Relaxed structures: PbCd5S3Se3

One point defect at a time was put into PbCd5S3Se3: S vacancy (next to 2 Cd and 2 Pb); S vacancy (next to 4 Cd); Li interstitial. The perfect cell has 36 atoms. Its lattice was held, and the atoms relaxed.

PbCd5S3Se3 (Cm), relaxed in r2SCAN (our DFT code):
{"group": "Cm", "cell": {"a": 15.555, "b": 4.307, "c": 10.39, "beta": 101.66}, "sites": [["Cd", "2a", 0.048, 0, 0.6062], ["Cd", "2a", 0.1197, 0, 0.2288], ["Cd", "2a", 0.2146, 0.5, 0.9361], ["Cd", "2a", 0.2784, 0.5, 0.5426], ["Cd", "2a", 0.4018, 0, 0.2881], ["Pb", "2a", 0.4239, 0, 0.9106], ["S", "2a", 0.0336, 0.5, 0.1796], ["S", "2a", 0.3292, 0.5, 0.7895], ["S", "2a", 0.4074, 0.5, 0.4263], ["Se", "2a", 0.0622, 0.5, 0.7618], ["Se", "2a", 0.1822, 0, 0.4841], ["Se", "2a", 0.2507, 0, 0.0944]]}

PbCd5S3Se3 (Cm), relaxed in vdW-DF3-opt1 (Quantum ESPRESSO):
{"group": "Cm", "cell": {"a": 15.48, "b": 4.284, "c": 10.335, "beta": 101.65}, "sites": [["Cd", "2a", 0.0473, 0, 0.6085], ["Cd", "2a", 0.1213, 0, 0.2284], ["Cd", "2a", 0.2139, 0.5, 0.9352], ["Cd", "2a", 0.2783, 0.5, 0.5408], ["Cd", "2a", 0.4039, 0, 0.2877], ["Pb", "2a", 0.4216, 0, 0.9134], ["S", "2a", 0.0349, 0.5, 0.177], ["S", "2a", 0.3288, 0.5, 0.7883], ["S", "2a", 0.4079, 0.5, 0.4256], ["Se", "2a", 0.0603, 0.5, 0.7642], ["Se", "2a", 0.1811, 0, 0.4848], ["Se", "2a", 0.2524, 0, 0.0944]]}

A neutral S vacancy (next to 2 Cd and 2 Pb) in PbCd5S3Se3 (Cm), 36-atom cell, relaxed in r2SCAN (our DFT code):
35
Lattice="7.7747 -6.4603 0.2141 -7.7747 -6.4603 -0.2141 2.3797 0 -10.1139" pbc="T T T"
Cd 6.607 -8.69 -9.412
Cd 6.607 -4.231 -9.412
Pb 3.284 -6.46 -9.176
Pb 3.322 -11.062 -9.115
Pb 3.322 -1.858 -9.115
Cd -1.558 -6.46 -8.978
S 4.407 -8.823 -8.04
S 4.407 -4.098 -8.04
Se 0.797 -10.766 -7.76
Se 0.797 -2.155 -7.76
Se 0.843 -6.46 -7.671
Cd -2.887 -6.46 -6.312
Cd 0.709 -8.631 -6.098
Cd 0.709 -4.289 -6.098
Cd 8.455 -6.46 -5.91
Cd 4.766 -8.683 -5.481
Cd 4.766 -4.238 -5.481
Se -1.699 -8.54 -4.967
Se -1.699 -4.381 -4.967
Se 6.056 -6.46 -4.761
S -5.158 -6.46 -4.661
S 2.508 -8.644 -4.262
S 2.508 -4.276 -4.262
Cd 2.324 -10.845 -2.891
Cd 2.298 -6.46 -2.889
Cd 2.324 -2.075 -2.891
Cd -1.339 -8.577 -2.316
Cd -1.339 -4.344 -2.316
Cd 6.537 -6.46 -2.109
S -0.009 -6.46 -1.797
S -0.001 -10.732 -1.721
S -0.001 -2.189 -1.721
Se -3.691 -8.454 -0.965
Se -3.691 -4.467 -0.965
Se 4.149 -6.46 -0.831

A neutral S vacancy (next to 2 Cd and 2 Pb) in PbCd5S3Se3 (Cm), 36-atom cell, relaxed in PBEsol (our DFT code):
35
Lattice="7.6963 -6.4104 0.2176 -7.6963 -6.4104 -0.2176 2.3482 0 -10.0074" pbc="T T T"
Cd 6.535 -8.622 -9.296
Cd 6.535 -4.198 -9.296
Pb 3.277 -6.41 -9.08
Pb 3.317 -11.003 -9.028
Pb 3.317 -1.818 -9.028
Cd -1.538 -6.41 -8.905
S 4.359 -8.761 -7.943
S 4.359 -4.06 -7.943
Se 0.799 -10.685 -7.681
Se 0.799 -2.136 -7.681
Se 0.827 -6.41 -7.6
Cd -2.876 -6.41 -6.257
Cd 0.702 -8.566 -6.041
Cd 0.702 -4.255 -6.041
Cd 8.37 -6.41 -5.85
Cd 4.716 -8.615 -5.414
Cd 4.716 -4.205 -5.414
Se -1.69 -8.463 -4.922
Se -1.69 -4.358 -4.922
Se 5.992 -6.41 -4.705
S -5.101 -6.41 -4.62
S 2.475 -8.575 -4.21
S 2.475 -4.246 -4.21
Cd 2.282 -10.762 -2.868
Cd 2.261 -6.41 -2.851
Cd 2.282 -2.059 -2.868
Cd -1.331 -8.514 -2.291
Cd -1.331 -4.307 -2.291
Cd 6.459 -6.41 -2.077
S -0.024 -6.41 -1.762
S -0.015 -10.653 -1.707
S -0.015 -2.168 -1.707
Se -3.672 -8.386 -0.955
Se -3.672 -4.435 -0.955
Se 4.092 -6.41 -0.809

A neutral S vacancy (next to 2 Cd and 2 Pb) in PbCd5S3Se3 (Cm), 36-atom cell, relaxed in HSE06 (our DFT code):
35
Lattice="7.7948 -6.4763 0.2018 -7.7948 -6.4763 -0.2018 2.4022 0 -10.1236" pbc="T T T"
Cd 6.634 -8.706 -9.428
Cd 6.634 -4.246 -9.428
Pb 3.285 -6.476 -9.177
Pb 3.344 -11.07 -9.118
Pb 3.344 -1.882 -9.118
Cd -1.53 -6.476 -9.008
S 4.432 -8.832 -8.06
S 4.432 -4.12 -8.06
Se 0.816 -10.794 -7.766
Se 0.816 -2.159 -7.766
Se 0.85 -6.476 -7.665
Cd -2.868 -6.476 -6.282
Cd 0.715 -8.658 -6.104
Cd 0.715 -4.295 -6.104
Cd 8.488 -6.476 -5.928
Cd 4.781 -8.696 -5.492
Cd 4.781 -4.256 -5.492
Se -1.693 -8.576 -4.971
Se -1.693 -4.377 -4.971
Se 6.083 -6.476 -4.777
S -5.175 -6.476 -4.642
S 2.521 -8.663 -4.272
S 2.521 -4.289 -4.272
Cd 2.327 -10.866 -2.896
Cd 2.302 -6.476 -2.893
Cd 2.327 -2.086 -2.896
Cd -1.331 -8.6 -2.315
Cd -1.331 -4.352 -2.315
Cd 6.56 -6.476 -2.122
S -0.005 -6.476 -1.801
S 0.006 -10.761 -1.722
S 0.006 -2.192 -1.722
Se -3.692 -8.488 -0.965
Se -3.692 -4.465 -0.965
Se 4.167 -6.476 -0.84

A neutral S vacancy (next to 4 Cd) in PbCd5S3Se3 (Cm), 36-atom cell, relaxed in r2SCAN (our DFT code):
35
Lattice="7.7747 -6.4603 0.2141 -7.7747 -6.4603 -0.2141 2.3797 0 -10.1139" pbc="T T T"
Cd -1.165 -6.343 -9.511
Pb 3.31 -10.713 -9.25
Cd 6.748 -8.665 -9.317
Cd 6.67 -4.357 -9.254
Pb 3.321 -6.458 -9.13
Pb 3.294 -2.092 -9.052
S -3.327 -6.337 -8.065
S 4.57 -8.647 -7.952
S 4.515 -4.282 -7.877
Se 0.842 -10.651 -7.668
Se 0.8 -6.366 -7.713
Se 0.851 -2.046 -7.548
Cd 0.468 -8.468 -6.118
Cd 0.603 -4.272 -6.059
Cd 8.803 -6.287 -5.74
Cd -3.721 -6.167 -5.493
Cd 4.781 -8.553 -5.424
Cd 4.84 -4.265 -5.349
Se -1.983 -8.342 -5.002
Se -1.806 -4.339 -4.926
Se 6.241 -6.436 -4.809
S 2.425 -8.6 -4.411
S 2.493 -4.435 -4.264
Cd 2.114 -11.084 -3.639
Cd 2.254 -6.604 -2.827
Cd -1.241 -8.673 -2.486
Cd 2.29 -2.728 -2.446
Cd -1.364 -4.372 -2.315
Cd 6.508 -6.466 -2.182
S 0.1 -10.813 -2.117
S -0.06 -6.515 -1.805
S -0.058 -2.212 -1.824
Se -3.72 -4.303 -1.07
Se -3.541 -8.635 -0.972
Se 4.188 -6.482 -0.827

A neutral S vacancy (next to 4 Cd) in PbCd5S3Se3 (Cm), 36-atom cell, relaxed in PBEsol (our DFT code):
35
Lattice="7.6963 -6.4104 0.2176 -7.6963 -6.4104 -0.2176 2.3482 0 -10.0074" pbc="T T T"
Cd -1.168 -6.299 -9.424
Pb 3.293 -10.648 -9.175
Cd 6.67 -8.601 -9.222
Pb 3.312 -6.419 -9.052
Cd 6.589 -4.326 -9.147
Pb 3.273 -2.093 -8.961
S -3.293 -6.305 -7.972
S 4.521 -8.596 -7.862
S 4.463 -4.267 -7.771
Se 0.795 -6.314 -7.654
Se 0.842 -10.563 -7.598
Se 0.836 -2.016 -7.474
Cd 0.472 -8.397 -6.066
Cd 0.606 -4.233 -6.018
Cd 8.737 -6.217 -5.671
Cd 4.737 -8.479 -5.359
Cd -3.699 -6.105 -5.434
Cd 4.797 -4.225 -5.269
Se -1.962 -8.261 -4.961
Se -1.786 -4.307 -4.884
Se 6.195 -6.382 -4.755
S 2.4 -8.523 -4.362
S 2.46 -4.397 -4.218
Cd 2.114 -10.978 -3.568
Cd 2.211 -6.541 -2.796
Cd -1.241 -8.612 -2.467
Cd 2.236 -2.712 -2.409
Cd -1.367 -4.345 -2.293
S 0.093 -10.728 -2.082
Cd 6.436 -6.417 -2.149
S -0.083 -6.468 -1.775
S -0.092 -2.202 -1.772
Se -3.725 -4.274 -1.088
Se -3.516 -8.575 -0.965
Se 4.131 -6.434 -0.816

A neutral S vacancy (next to 4 Cd) in PbCd5S3Se3 (Cm), 36-atom cell, relaxed in vdW-DF3-opt1 (Quantum ESPRESSO):
35
Lattice="7.7369 -6.4254 0.2142 -7.7369 -6.4254 -0.2142 2.3665 0 -10.0602" pbc="T T T"
Cd -1.171 -6.309 -9.488
Cd 6.705 -8.621 -9.279
Pb 3.291 -10.684 -9.207
Cd 6.631 -4.334 -9.187
Pb 3.345 -6.435 -9.111
Pb 3.294 -2.084 -9.018
S -3.295 -6.32 -7.999
S 4.544 -8.627 -7.905
S 4.48 -4.266 -7.818
Se 0.815 -6.332 -7.721
Se 0.849 -10.602 -7.619
Se 0.847 -2.007 -7.528
Cd 0.482 -8.411 -6.101
Cd 0.616 -4.24 -6.077
Cd 8.808 -6.239 -5.656
Cd 4.766 -8.507 -5.385
Cd -3.735 -6.137 -5.436
Cd 4.833 -4.235 -5.301
Se -1.962 -8.275 -4.986
Se -1.785 -4.334 -4.926
Se 6.237 -6.401 -4.785
S 2.416 -8.557 -4.378
S 2.475 -4.406 -4.258
Cd 2.173 -11.016 -3.503
Cd 2.217 -6.556 -2.817
Cd -1.247 -8.633 -2.477
Cd 2.249 -2.695 -2.45
Cd -1.376 -4.349 -2.322
Cd 6.453 -6.425 -2.162
S 0.094 -10.754 -2.07
S -0.084 -6.477 -1.775
S -0.092 -2.2 -1.784
Se -3.764 -4.283 -1.133
Se -3.535 -8.595 -0.976
Se 4.141 -6.444 -0.825

A neutral S vacancy (next to 4 Cd) in PbCd5S3Se3 (Cm), 36-atom cell, relaxed in HSE06 (our DFT code):
35
Lattice="7.7948 -6.4763 0.2018 -7.7948 -6.4763 -0.2018 2.4022 0 -10.1236" pbc="T T T"
Cd -1.152 -6.364 -9.495
Pb 3.349 -10.734 -9.262
Cd 6.775 -8.676 -9.321
Cd 6.699 -4.364 -9.288
Pb 3.326 -6.473 -9.124
Pb 3.309 -2.105 -9.049
S -3.333 -6.355 -8.081
S 4.589 -8.658 -7.969
S 4.546 -4.3 -7.905
Se 0.862 -10.672 -7.699
Se 0.811 -6.38 -7.697
Se 0.868 -2.07 -7.547
Cd 0.485 -8.497 -6.13
Cd 0.606 -4.287 -6.039
Cd 8.786 -6.306 -5.812
Cd -3.687 -6.178 -5.507
Cd 4.796 -8.574 -5.439
Cd 4.848 -4.275 -5.371
Se -1.968 -8.378 -5.006
Se -1.803 -4.335 -4.909
Se 6.249 -6.448 -4.819
S 2.44 -8.615 -4.424
S 2.51 -4.442 -4.258
Cd 2.085 -11.101 -3.689
Cd 2.265 -6.623 -2.833
Cd -1.237 -8.692 -2.484
Cd 2.297 -2.731 -2.447
Cd -1.356 -4.384 -2.293
Cd 6.542 -6.485 -2.192
S 0.106 -10.84 -2.121
S -0.045 -6.536 -1.807
S -0.044 -2.22 -1.812
Se -3.548 -8.652 -0.969
Se -3.692 -4.312 -1.017
Se 4.213 -6.501 -0.834

A neutral Li interstitial in PbCd5S3Se3 (Cm), 36-atom cell, spin-polarized, relaxed in r2SCAN (our DFT code):
37
Lattice="7.7747 -6.4603 0.2141 -7.7747 -6.4603 -0.2141 2.3797 0 -10.1139" pbc="T T T"
Cd -1.186 -6.479 -9.742
Cd 6.812 -8.542 -9.528
Pb 3.073 -10.31 -9.371
Cd 6.522 -4.361 -9.403
Pb 3.165 -6.852 -9.328
Pb 3.435 -2.069 -9.231
S -3.279 -6.126 -8.256
S 4.319 -4.452 -8.135
Se 0.711 -10.78 -7.813
S 4.893 -8.657 -7.849
Se 0.73 -6.43 -7.833
Se 0.938 -2.185 -7.831
Li -1.95 -4.286 -7.567
Cd 0.655 -8.602 -6.268
Cd 0.872 -4.311 -6.19
Cd 8.516 -6.494 -6.049
Cd -3.042 -6.517 -5.745
Cd 4.767 -4.346 -5.652
Cd 4.817 -8.561 -5.33
Se -1.708 -8.651 -5.075
Se -1.596 -4.347 -5.041
Se 6.17 -6.412 -4.808
S -5.292 -6.481 -4.582
S 2.462 -8.62 -4.414
S 2.559 -4.319 -4.329
Cd 2.285 -10.768 -2.996
Cd 2.259 -6.492 -2.981
Cd 2.268 -2.158 -2.947
Cd -1.296 -8.641 -2.459
Cd -1.261 -4.313 -2.394
Cd 6.523 -6.49 -2.206
S -0.035 -10.787 -1.986
S -0.057 -6.479 -1.945
S -0.027 -2.181 -1.835
Se -3.633 -4.279 -1.188
Se -3.647 -8.655 -1.144
Se 4.141 -6.444 -0.99

A neutral Li interstitial in PbCd5S3Se3 (Cm), 36-atom cell, spin-polarized, relaxed in PBEsol (our DFT code):
37
Lattice="7.6963 -6.4104 0.2176 -7.6963 -6.4104 -0.2176 2.3482 0 -10.0074" pbc="T T T"
Cd -1.168 -6.423 -9.668
Cd 6.721 -8.473 -9.433
Cd 6.48 -4.318 -9.307
Pb 3.121 -10.24 -9.248
Pb 3.2 -6.76 -9.201
Pb 3.438 -2.056 -9.152
S -3.268 -6.026 -8.216
S 4.282 -4.447 -8.053
Se 0.724 -6.371 -7.771
Se 0.926 -2.182 -7.774
Se 0.734 -10.701 -7.747
S 4.853 -8.575 -7.72
Li -1.82 -4.244 -7.524
Cd 0.642 -8.534 -6.225
Cd 0.855 -4.273 -6.123
Cd 8.411 -6.462 -6.002
Cd -3.036 -6.449 -5.711
Cd 4.707 -4.32 -5.576
Cd 4.76 -8.524 -5.22
Se -1.707 -8.575 -5.043
Se -1.582 -4.333 -4.971
Se 6.101 -6.371 -4.749
S -5.262 -6.43 -4.551
S 2.409 -8.555 -4.362
S 2.52 -4.291 -4.274
Cd 2.21 -10.689 -2.974
Cd 2.192 -6.449 -2.945
Cd 2.218 -2.137 -2.928
Cd -1.285 -8.581 -2.442
Cd -1.259 -4.284 -2.345
Cd 6.439 -6.447 -2.167
S -0.063 -10.716 -1.92
S -0.082 -6.433 -1.876
S -0.04 -2.166 -1.787
Se -3.633 -4.234 -1.189
Se -3.631 -8.588 -1.148
Se 4.068 -6.39 -0.979
